Relaxed structures: HfSiC2

In HfSiC2, one Hf atom in 7 was replaced by La or Ta. All runs used one cell of 28 atoms, in which the atoms and the lattice relaxed.

La substituting for Hf in HfSiC2 (R3m), 1 in 7, spin-polarized, relaxed in r2SCAN (VASP):
{"group": "R3", "cell": {"a": 8.788, "c": 16.934}, "sites": [["C", "3a", 0, 0, 0.0302], ["C", "3a", 0, 0, 0.4856], ["C", "9b", 0.0397, 0.7997, 0.157], ["C", "9b", 0.048, 0.8102, 0.6738], ["C", "9b", 0.1272, 0.4099, 0.4852], ["C", "9b", 0.145, 0.4249, 0.0056], ["Hf", "9b", 0.0483, 0.8142, 0.5408], ["Hf", "9b", 0.1405, 0.4332, 0.8735], ["La", "3a", 0, 0, 0.8857], ["Si", "3a", 0, 0, 0.3741], ["Si", "9b", 0.0466, 0.7989, 0.0468], ["Si", "9b", 0.1393, 0.4263, 0.3754]]}

La substituting for Hf in HfSiC2 (R3m), 1 in 7, spin-polarized, relaxed in PBEsol (VASP):
{"group": "R3", "cell": {"a": 8.727, "c": 16.943}, "sites": [["C", "3a", 0, 0, 0.5149], ["C", "3a", 0, 0, 0.9708], ["C", "9b", 0.0505, 0.2556, 0.1817], ["C", "9b", 0.0532, 0.2419, 0.6609], ["C", "9b", 0.1325, 0.706, 0.5096], ["C", "9b", 0.1437, 0.7147, 0.9927], ["Hf", "9b", 0.0404, 0.2334, 0.7923], ["Hf", "9b", 0.1477, 0.715, 0.1251], ["La", "3a", 0, 0, 0.1139], ["Si", "3a", 0, 0, 0.6266], ["Si", "9b", 0.0468, 0.2401, 0.292], ["Si", "9b", 0.1336, 0.7131, 0.6202]]}

Ta substituting for Hf in HfSiC2 (R3m), 1 in 7, spin-polarized, relaxed in r2SCAN (VASP):
{"group": "R3", "cell": {"a": 8.693, "c": 16.661}, "sites": [["C", "3a", 0, 0, 0.5094], ["C", "3a", 0, 0, 0.9946], ["C", "9b", 0.0454, 0.2275, 0.1765], ["C", "9b", 0.0457, 0.2371, 0.6576], ["C", "9b", 0.1421, 0.7137, 0.9914], ["C", "9b", 0.1464, 0.7183, 0.5104], ["Hf", "9b", 0.0512, 0.2404, 0.7909], ["Hf", "9b", 0.1419, 0.7148, 0.1244], ["Si", "3a", 0, 0, 0.6228], ["Si", "9b", 0.0473, 0.2368, 0.2912], ["Si", "9b", 0.143, 0.716, 0.6238], ["Ta", "3a", 0, 0, 0.1247]]}

Ta substituting for Hf in HfSiC2 (R3m), 1 in 7, spin-polarized, relaxed in PBEsol (VASP):
{"group": "R3", "cell": {"a": 8.65, "c": 16.658}, "sites": [["C", "3a", 0, 0, 0.0055], ["C", "3a", 0, 0, 0.4905], ["C", "9b", 0.0471, 0.8088, 0.6754], ["C", "9b", 0.0519, 0.8131, 0.1561], ["C", "9b", 0.1421, 0.4296, 0.0091], ["C", "9b", 0.1514, 0.4394, 0.49], ["Hf", "9b", 0.0484, 0.8087, 0.5428], ["Hf", "9b", 0.1442, 0.426, 0.8763], ["Si", "3a", 0, 0, 0.3767], ["Si", "9b", 0.0493, 0.8098, 0.0424], ["Si", "9b", 0.1437, 0.4297, 0.3751], ["Ta", "3a", 0, 0, 0.876]]}
